Relaxed structures: WSSe

In WSSe, a fraction x of the W atoms was replaced by Sn. Every composition used one cell of 12 atoms with 4 of these sites, and the atoms and the lattice relaxed.

WSSe (P-6m2), relaxed in rVV10:
{"group": "P-6m2", "cell": {"a": 3.279, "c": 12.842}, "sites": [["S", "2g", 0, 0, 0.3783], ["Se", "2h", "1/3", "2/3", 0.1342], ["W", "1a", 0, 0, 0], ["W", "1d", "1/3", "2/3", 0.5]]}

SnWS2Se2 (P-6m2), relaxed in rVV10:
{"group": "P-6m2", "cell": {"a": 3.241, "c": 14.65}, "sites": [["S", "2g", 0, 0, 0.3925], ["Se", "2h", "1/3", "2/3", 0.1704], ["Sn", "1a", 0, 0, 0], ["W", "1d", "1/3", "2/3", 0.5]]}

SnSSe (P-6m2), relaxed in rVV10:
{"group": "P-6m2", "cell": {"a": 3.839, "c": 11.472}, "sites": [["S", "2g", 0, 0, 0.3558], ["Se", "2h", "1/3", "2/3", 0.1541], ["Sn", "1a", 0, 0, 0], ["Sn", "1d", "1/3", "2/3", 0.5]]}
